Relaxed structures: HfZrS2Se2

Biaxial strain was applied to a sheet of HfZrS2Se2 in its plane. Positive strain is tensile. Only the atoms relaxed in the strained cells.

A sheet of HfZrS2Se2, relaxed in PBE (VASP):
6
Lattice="6.4455 0 0 0 3.7253 0 0 0 16.0509" pbc="T T F"
S 2.174 0 6.526
S 5.345 1.863 6.513
Zr 0 0 7.898
Hf 3.224 1.863 7.917
Se 4.288 0 9.542
Se 1.081 1.863 9.539

A sheet of HfZrS2Se2, relaxed in PBEsol (CP2K):
6
Lattice="6.3639 0 0 0 3.6802 0 0 0 16.0509" pbc="T T F"
S 2.153 0 6.523
S 5.273 1.84 6.506
Zr 0 0 7.896
Hf 3.184 1.84 7.915
Se 4.231 0 9.548
Se 1.07 1.84 9.546

A sheet of HfZrS2Se2, +1% biaxial strain in its plane, relaxed in PBE (VASP):
6
Lattice="6.5101 0 0 0 3.7625 0 0 0 16.0509" pbc="T T F"
S 2.197 0 6.544
S 5.398 1.881 6.53
Zr 0 0 7.895
Hf 3.257 1.881 7.917
Se 4.331 0 9.526
Se 1.092 1.881 9.522

A sheet of HfZrS2Se2, +1% biaxial strain in its plane, relaxed in PBEsol (CP2K):
6
Lattice="6.4275 0 0 0 3.717 0 0 0 16.0509" pbc="T T F"
S 2.175 0 6.541
S 5.325 1.859 6.523
Zr 0 0 7.893
Hf 3.215 1.859 7.915
Se 4.274 0 9.533
Se 1.08 1.859 9.53

A sheet of HfZrS2Se2, +2% biaxial strain in its plane, relaxed in PBE (VASP):
6
Lattice="6.5745 0 0 0 3.7998 0 0 0 16.0509" pbc="T T F"
S 5.451 1.9 6.548
S 2.219 0 6.562
Zr 0 0 7.893
Hf 3.289 1.9 7.918
Se 4.375 0 9.51
Se 1.102 1.9 9.504

A sheet of HfZrS2Se2, +2% biaxial strain in its plane, relaxed in PBEsol (CP2K):
6
Lattice="6.4912 0 0 0 3.7538 0 0 0 16.0509" pbc="T T F"
S 5.377 1.877 6.541
S 2.197 0 6.558
Zr 0 0 7.89
Hf 3.247 1.877 7.916
Se 4.317 0 9.517
Se 1.09 1.877 9.513

A sheet of HfZrS2Se2, +3% biaxial strain in its plane, relaxed in PBE (VASP):
6
Lattice="6.639 0 0 0 3.837 0 0 0 16.0509" pbc="T T F"
S 2.241 0 6.58
S 5.504 1.919 6.566
Zr 0 0 7.89
Hf 3.321 1.919 7.918
Se 4.418 0 9.494
Se 1.113 1.919 9.487

A sheet of HfZrS2Se2, +3% biaxial strain in its plane, relaxed in PBEsol (CP2K):
6
Lattice="6.5548 0 0 0 3.7906 0 0 0 16.0509" pbc="T T F"
S 2.219 0 6.576
S 5.429 1.895 6.558
Zr 0 0 7.888
Hf 3.279 1.895 7.916
Se 4.36 0 9.501
Se 1.1 1.895 9.495
